Relaxed structures: FeCoNi3

Hydrostatic pressure was applied to FeCoNi3. The atoms and the lattice relaxed at each pressure.

FeCoNi3 (R3m), spin-polarized, relaxed in r2SCAN (VASP):
{"group": "R3m", "cell": {"a": 2.476, "c": 30.559}, "sites": [["Co", "3a", 0, 0, 0.4005], ["Fe", "3a", 0, 0, 0.5998], ["Ni", "3a", 0, 0, 0.0006], ["Ni", "3a", 0, 0, 0.1995], ["Ni", "3a", 0, 0, 0.7995]]}

FeCoNi3 (R3m), at 4 GPa, spin-polarized, relaxed in r2SCAN (VASP):
{"group": "R3m", "cell": {"a": 2.461, "c": 30.368}, "sites": [["Co", "3a", 0, 0, 0.5995], ["Fe", "3a", 0, 0, 0.4002], ["Ni", "3a", 0, 0, 0.2005], ["Ni", "3a", 0, 0, 0.8005], ["Ni", "3a", 0, 0, 0.9994]]}

FeCoNi3 (R3m), at 4 GPa, spin-polarized, relaxed in PBEsol (VASP):
{"group": "R3m", "cell": {"a": 2.44, "c": 30.079}, "sites": [["Co", "3a", 0, 0, 0.5996], ["Fe", "3a", 0, 0, 0.4002], ["Ni", "3a", 0, 0, 0.2006], ["Ni", "3a", 0, 0, 0.8002], ["Ni", "3a", 0, 0, 0.9994]]}

FeCoNi3 (R3m), at 8 GPa, spin-polarized, relaxed in r2SCAN (VASP):
{"group": "R3m", "cell": {"a": 2.447, "c": 30.192}, "sites": [["Co", "3a", 0, 0, 0.4005], ["Fe", "3a", 0, 0, 0.5998], ["Ni", "3a", 0, 0, 0.0006], ["Ni", "3a", 0, 0, 0.1995], ["Ni", "3a", 0, 0, 0.7995]]}

FeCoNi3 (R3m), at 8 GPa, spin-polarized, relaxed in PBEsol (VASP):
{"group": "R3m", "cell": {"a": 2.426, "c": 29.922}, "sites": [["Co", "3a", 0, 0, 0.5996], ["Fe", "3a", 0, 0, 0.4002], ["Ni", "3a", 0, 0, 0.2006], ["Ni", "3a", 0, 0, 0.8002], ["Ni", "3a", 0, 0, 0.9994]]}

FeCoNi3 (R3m), at 16 GPa, spin-polarized, relaxed in r2SCAN (VASP):
{"group": "R3m", "cell": {"a": 2.423, "c": 29.884}, "sites": [["Co", "3a", 0, 0, 0.5995], ["Fe", "3a", 0, 0, 0.4002], ["Ni", "3a", 0, 0, 0.2004], ["Ni", "3a", 0, 0, 0.8005], ["Ni", "3a", 0, 0, 0.9993]]}

FeCoNi3 (R3m), at 16 GPa, spin-polarized, relaxed in PBEsol (VASP):
{"group": "R3m", "cell": {"a": 2.402, "c": 29.642}, "sites": [["Co", "3a", 0, 0, 0.4003], ["Fe", "3a", 0, 0, 0.5998], ["Ni", "3a", 0, 0, 0.0006], ["Ni", "3a", 0, 0, 0.1998], ["Ni", "3a", 0, 0, 0.7994]]}
